Relaxed structures: Ga3Al2B3P8

One point defect at a time was put into Ga3Al2B3P8: B-on-Al antisite; P vacancy (next to 1 B); O interstitial. The perfect cell has 32 atoms. Its lattice was held, and the atoms relaxed.

Ga3Al2B3P8 (P222), relaxed in r2SCAN+D3(BJ):
{"group": "P222", "cell": {"a": 5.043, "b": 5.073, "c": 10.41}, "sites": [["Al", "2q", 0, 0, 0.2447], ["B", "1b", 0.5, 0, 0], ["B", "1c", 0, 0.5, 0], ["B", "1g", 0, 0.5, 0.5], ["Ga", "1f", 0.5, 0, 0.5], ["Ga", "2t", 0.5, 0.5, 0.2439], ["P", "4u", 0.2229, 0.2767, 0.6164], ["P", "4u", 0.2541, 0.2448, 0.1031]]}

A neutral B-on-Al antisite in Ga3Al2B3P8 (P222), 32-atom cell, relaxed in r2SCAN:
32
Lattice="5.0946 5.0686 0 -5.0946 5.0686 0 0 -5.0686 10.4394" pbc="T T T"
P -1.279 1.328 0.996
P -3.815 3.741 0.996
P 1.232 3.799 1.088
P -1.232 6.338 1.088
Al 0 0 2.461
Ga -2.547 2.534 2.546
Ga 2.547 2.534 2.546
Al 0 5.069 2.647
P 1.371 1.128 3.986
P 3.723 3.941 3.986
P -1.472 3.922 4.091
P 1.472 6.215 4.091
Ga -0.001 -2.515 5.268
B -2.441 -0.009 5.292
B 2.441 0.009 5.292
Ga 0.001 2.515 5.268
P 3.66 1.121 6.433
P 1.435 3.947 6.433
P 1.239 -1.043 6.625
P -1.239 1.043 6.625
B 0 0 7.915
Ga -2.547 2.534 7.885
Ga 2.547 2.534 7.884
Al 0 5.069 7.881
P -1.13 -1.182 9.189
P 1.13 1.182 9.189
P -3.831 1.296 9.351
P -1.263 3.773 9.351
B 0.02 -2.476 10.376
B -2.492 0.015 10.378
B 2.492 -0.015 10.378
B -0.02 2.476 10.376

A neutral B-on-Al antisite in Ga3Al2B3P8 (P222), 32-atom cell, relaxed in PBEsol:
32
Lattice="5.079 5.0407 0 -5.079 5.0407 0 0 -5.0407 10.4252" pbc="T T T"
P -1.28 1.323 0.974
P -3.799 3.717 0.974
P 1.226 3.781 1.076
P -1.226 6.301 1.076
Al 0 0 2.443
Ga -2.539 2.52 2.538
Ga 2.539 2.52 2.538
Al 0 5.041 2.652
P 1.367 1.116 3.981
P 3.712 3.924 3.981
P -1.485 3.908 4.097
P 1.485 6.173 4.097
Ga 0.001 -2.506 5.261
B -2.418 -0.007 5.29
B 2.418 0.007 5.29
Ga -0.001 2.506 5.261
P 3.637 1.107 6.418
P 1.442 3.934 6.418
P 1.228 -1.029 6.623
P -1.228 1.029 6.623
B 0 0 7.91
Ga -2.539 2.52 7.873
Ga 2.539 2.52 7.88
Al 0 5.041 7.872
P -1.122 -1.17 9.181
P 1.122 1.17 9.181
P -3.817 1.288 9.351
P -1.262 3.752 9.351
B 0.019 -2.46 10.359
B -2.48 0.011 10.361
B 2.48 -0.011 10.361
B -0.019 2.46 10.359

A neutral B-on-Al antisite in Ga3Al2B3P8 (P222), 32-atom cell, relaxed in r2SCAN+D3(BJ):
32
Lattice="5.0731 5.0427 0 -5.0731 5.0427 0 0 -5.0427 10.4101" pbc="T T T"
P -1.275 1.321 0.991
P -3.798 3.721 0.991
P 1.226 3.78 1.084
P -1.226 6.305 1.084
Al 0 0 2.451
Ga -2.537 2.521 2.538
Ga 2.537 2.521 2.538
Al 0 5.043 2.642
P 1.364 1.122 3.974
P 3.709 3.921 3.974
P -1.468 3.903 4.081
P 1.468 6.183 4.081
Ga 0 -2.504 5.253
B -2.427 -0.008 5.278
B 2.427 0.008 5.278
Ga 0 2.504 5.253
P 3.643 1.115 6.414
P 1.43 3.928 6.414
P 1.232 -1.038 6.608
P -1.232 1.038 6.608
B 0 0 7.893
Ga -2.537 2.521 7.861
Ga 2.537 2.521 7.864
Al 0 5.043 7.859
P -1.125 -1.175 9.163
P 1.125 1.175 9.163
P -3.815 1.289 9.326
P -1.258 3.754 9.326
B 0.02 -2.463 10.346
B -2.48 0.013 10.349
B 2.48 -0.013 10.349
B -0.02 2.463 10.346

A neutral P vacancy (next to 1 B) in Ga3Al2B3P8 (P222), 32-atom cell, spin-polarized, relaxed in r2SCAN:
31
Lattice="5.0946 5.0686 0 -5.0946 5.0686 0 0 -5.0686 10.4394" pbc="T T T"
B 0.027 7.627 0.033
P -1.215 1.344 1.03
P -3.823 3.804 1.102
P 1.27 3.805 1.079
P -1.26 6.316 1.076
Al -0.011 0.034 2.545
Ga 2.507 2.464 2.538
Ga -2.52 2.532 2.554
Al -0.06 5 2.584
P 3.674 3.887 3.96
P 1.368 6.19 3.973
P 1.353 1.117 4.092
P -1.397 3.83 4.138
B 2.283 4.79 4.93
B -2.578 5.021 5.247
Ga -0.007 -2.543 5.258
Ga -0.063 2.397 5.522
P 3.673 1.108 6.444
P 1.389 -1.128 6.501
P 1.467 3.979 6.453
Al -0.129 0.338 7.763
Ga -2.307 2.436 7.844
Ga 2.602 2.561 7.902
Al 0.028 5.101 7.893
P -1.213 -1.167 9.283
P -3.776 1.321 9.322
P 1.261 1.335 9.362
P -1.214 3.811 9.39
B 0.06 -2.452 10.374
B -2.538 0.012 10.414
B 2.565 0.033 10.435

A neutral P vacancy (next to 1 B) in Ga3Al2B3P8 (P222), 32-atom cell, spin-polarized, relaxed in PBEsol (doubtful):
31
Lattice="5.079 5.0407 0 -5.079 5.0407 0 0 -5.0407 10.4252" pbc="T T T"
B 0.026 7.579 0.03
P -1.21 1.34 1.001
P -3.807 3.785 1.081
P 1.268 3.788 1.072
P -1.251 6.279 1.06
Al -0.006 0.043 2.531
Ga 2.5 2.444 2.536
Ga -2.505 2.524 2.54
Al -0.067 4.963 2.59
P 3.664 3.88 3.96
P 1.371 6.163 3.97
P 1.356 1.106 4.096
P -1.39 3.794 4.157
B 2.276 4.772 4.924
B -2.572 4.984 5.239
Ga -0.01 -2.526 5.253
Ga -0.061 2.358 5.561
P 3.652 1.09 6.428
P 1.481 3.972 6.449
P 1.384 -1.117 6.496
Al -0.149 0.363 7.724
Ga -2.305 2.412 7.819
Ga 2.598 2.542 7.899
Al 0.022 5.069 7.889
P -1.201 -1.149 9.274
P -3.763 1.318 9.319
P 1.251 1.32 9.356
P -1.218 3.779 9.387
B 0.058 -2.432 10.354
B -2.53 0.013 10.395
B 2.551 0.033 10.418

A neutral P vacancy (next to 1 B) in Ga3Al2B3P8 (P222), 32-atom cell, spin-polarized, relaxed in r2SCAN+D3(BJ):
31
Lattice="5.0731 5.0427 0 -5.0731 5.0427 0 0 -5.0427 10.4101" pbc="T T T"
B 0.026 7.586 0.034
P -1.209 1.339 1.02
P -3.805 3.786 1.097
P 1.265 3.788 1.076
P -1.254 6.283 1.075
Al -0.01 0.037 2.535
Ga -2.507 2.52 2.544
Ga 2.495 2.452 2.534
Al -0.06 4.971 2.581
P 3.662 3.87 3.95
P 1.365 6.162 3.963
P 1.346 1.112 4.084
P -1.389 3.804 4.133
B 2.279 4.77 4.92
Ga -0.007 -2.53 5.245
B -2.568 4.993 5.233
Ga -0.068 2.373 5.519
P 3.657 1.1 6.425
P 1.462 3.959 6.436
P 1.381 -1.123 6.487
Al -0.139 0.347 7.729
Ga -2.295 2.417 7.813
Ga 2.592 2.547 7.882
Al 0.027 5.074 7.872
P -1.206 -1.156 9.254
P -3.759 1.316 9.295
P 1.253 1.326 9.334
P -1.211 3.788 9.363
B 0.06 -2.436 10.341
B -2.527 0.012 10.385
B 2.551 0.032 10.402

A neutral O interstitial in Ga3Al2B3P8 (P222), 32-atom cell, relaxed in r2SCAN:
33
Lattice="5.0946 5.0686 0 -5.0946 5.0686 0 0 -5.0686 10.4394" pbc="T T T"
B -0.016 2.527 0.012
B -2.521 5.037 0.039
B 2.531 5.048 0.048
B 0.214 7.458 0.046
P -1.235 1.277 1.093
P -3.767 3.749 1.149
P 1.219 3.761 1.102
P -1.232 6.346 1.093
Al 0.006 -0.01 2.545
Ga 2.532 2.532 2.541
Ga -2.485 2.519 2.61
Al -0.012 5.058 2.585
P 1.371 1.157 4.001
P 3.611 4.009 3.959
P 1.39 6.22 4.017
P -1.41 3.958 4.056
Ga 5.027 2.607 5.101
B 2.506 0.036 5.207
B -2.585 0.031 5.257
Ga -0.016 2.557 5.261
P 3.631 1.256 6.337
P 1.275 -1.066 6.356
P -1.459 1.191 6.483
P 1.366 3.97 6.484
Ga -2.777 2.563 7.816
Al -0.076 5.233 7.787
Al -0.039 0.039 7.919
Ga 2.519 2.547 7.924
P -1.605 4.09 9.091
P -1.255 -1.291 9.377
P 1.364 1.161 9.42
P -3.887 1.254 9.393
O -0.339 3.123 9.42

A neutral O interstitial in Ga3Al2B3P8 (P222), 32-atom cell, relaxed in PBEsol:
33
Lattice="5.079 5.0407 0 -5.079 5.0407 0 0 -5.0407 10.4252" pbc="T T T"
B -0.016 2.51 0.014
B -2.512 5.012 0.038
B 0.215 7.424 0.035
B 2.525 5.015 0.073
P -1.23 1.269 1.085
P -3.752 3.727 1.132
P 1.211 3.738 1.095
P -1.226 6.321 1.07
Al 0.011 -0.013 2.54
Ga 2.524 2.515 2.537
Ga -2.473 2.505 2.606
Al -0.016 5.037 2.578
P 1.375 1.142 4.004
P 3.587 4 3.953
P 1.392 6.182 4.016
P -1.409 3.944 4.057
Ga 5.009 2.597 5.082
B 2.502 0.033 5.206
B -2.577 0.032 5.254
Ga -0.013 2.543 5.256
P 1.269 -1.051 6.34
P 3.619 1.246 6.322
P -1.464 1.183 6.472
P 1.374 3.95 6.475
Ga -2.791 2.54 7.808
Al -0.074 5.201 7.78
Al -0.039 0.043 7.913
Ga 2.518 2.527 7.919
P -1.622 4.074 9.081
P -1.247 -1.286 9.378
P 1.367 1.149 9.419
P -3.876 1.233 9.403
O -0.325 3.108 9.373

A neutral O interstitial in Ga3Al2B3P8 (P222), 32-atom cell, relaxed in r2SCAN+D3(BJ):
33
Lattice="5.0731 5.0427 0 -5.0731 5.0427 0 0 -5.0427 10.4101" pbc="T T T"
B -0.017 2.513 0.012
B -2.511 5.013 0.036
B 0.217 7.421 0.043
B 2.523 5.018 0.057
P -1.229 1.269 1.09
P -3.751 3.73 1.143
P 1.212 3.741 1.099
P -1.226 6.319 1.084
Al 0.007 -0.012 2.538
Ga 2.521 2.519 2.534
Ga -2.474 2.506 2.603
Al -0.014 5.035 2.576
P 3.593 3.991 3.948
P 1.366 1.15 3.991
P -1.404 3.94 4.044
P 1.383 6.189 4.006
Ga 5.005 2.595 5.085
B -2.574 0.032 5.244
B 2.496 0.036 5.194
Ga -0.015 2.544 5.246
P 1.268 -1.059 6.338
P 3.615 1.25 6.319
P -1.454 1.186 6.465
P 1.361 3.949 6.467
Ga -2.771 2.547 7.796
Al -0.077 5.205 7.766
Al -0.039 0.041 7.898
Ga 2.508 2.532 7.903
P -1.603 4.069 9.067
P -1.249 -1.285 9.352
P -3.872 1.243 9.37
P 1.362 1.151 9.396
O -0.328 3.108 9.379
